Relaxed structures: WTaSe3Te

One point defect at a time was put into WTaSe3Te: Te vacancy; W vacancy; Te interstitial. The perfect cell has 24 atoms. Its lattice was held, and the atoms relaxed.

A neutral Te vacancy in WTaSe3Te (P3m1), 24-atom cell, relaxed in PBE+D3(BJ) (VASP):
{"group": "P3m1", "cell": {"a": 6.798, "c": 13.0}, "sites": [["Se", "1a", 0, 0, 0.1187], ["Se", "1a", 0, 0, 0.3716], ["Se", "1c", "2/3", "1/3", 0.9058], ["Se", "3d", 0.0012, 0.5006, 0.119], ["Se", "3d", 0.1707, 0.3413, 0.8849], ["Se", "3d", 0.5006, 0.0012, 0.3717], ["Ta", "1a", 0, 0, 0.7658], ["Ta", "3d", 0.5184, 0.0368, 0.7605], ["Te", "3d", 0.1675, 0.335, 0.6124], ["W", "1c", "2/3", "1/3", 0.2446], ["W", "3d", 0.1667, 0.3333, 0.2454]]}

A neutral W vacancy in WTaSe3Te (P3m1), 24-atom cell, relaxed in PBE+D3(BJ) (VASP):
{"group": "P3m1", "cell": {"a": 6.798, "c": 13.0}, "sites": [["Se", "1a", 0, 0, 0.1222], ["Se", "1a", 0, 0, 0.3669], ["Se", "1c", "2/3", "1/3", 0.8851], ["Se", "3d", 0.0031, 0.5016, 0.3709], ["Se", "3d", 0.0052, 0.5026, 0.1185], ["Se", "3d", 0.1644, 0.3289, 0.8932], ["Ta", "1a", 0, 0, 0.7625], ["Ta", "3d", 0.0161, 0.508, 0.7639], ["Te", "1c", "2/3", "1/3", 0.6184], ["Te", "3d", 0.1667, 0.3334, 0.6087], ["W", "3d", 0.1734, 0.3468, 0.2447]]}

A neutral Te interstitial in WTaSe3Te (P3m1), 24-atom cell, relaxed in PBE+D3(BJ) (VASP):
25
Lattice="3.3988 -5.8869 0 -6.7976 0 0 0 0 -12.9999" pbc="T T T"
Se -4.258 -3.4 -11.792
Se -2.515 -0.353 -11.781
Se -6.025 -0.34 -11.792
Se -0.862 -3.323 -11.641
Ta -0.869 -5.469 -10.157
Ta -2.723 -2.256 -10.157
Ta 1.03 -2.231 -10.184
Ta 2.528 -5.291 -10.039
Te -0.816 -3.297 -8.619
Te -4.255 -3.31 -8.076
Te -5.946 -0.382 -8.076
Te -2.585 -0.393 -8.075
Se -1.493 -3.688 -6.357
Te -4.375 -1.427 -4.741
Se 0.738 -4.402 -4.463
Se -0.996 -1.398 -4.463
Se -2.794 -4.439 -4.323
W 0.696 -2.424 -2.854
W -0.974 -5.351 -2.825
W -2.674 -2.406 -2.825
W 2.355 -5.391 -2.741
Se -4.389 -1.435 -1.258
Se -2.681 -4.374 -1.209
Se 0.68 -4.349 -1.191
Se -0.98 -1.475 -1.191
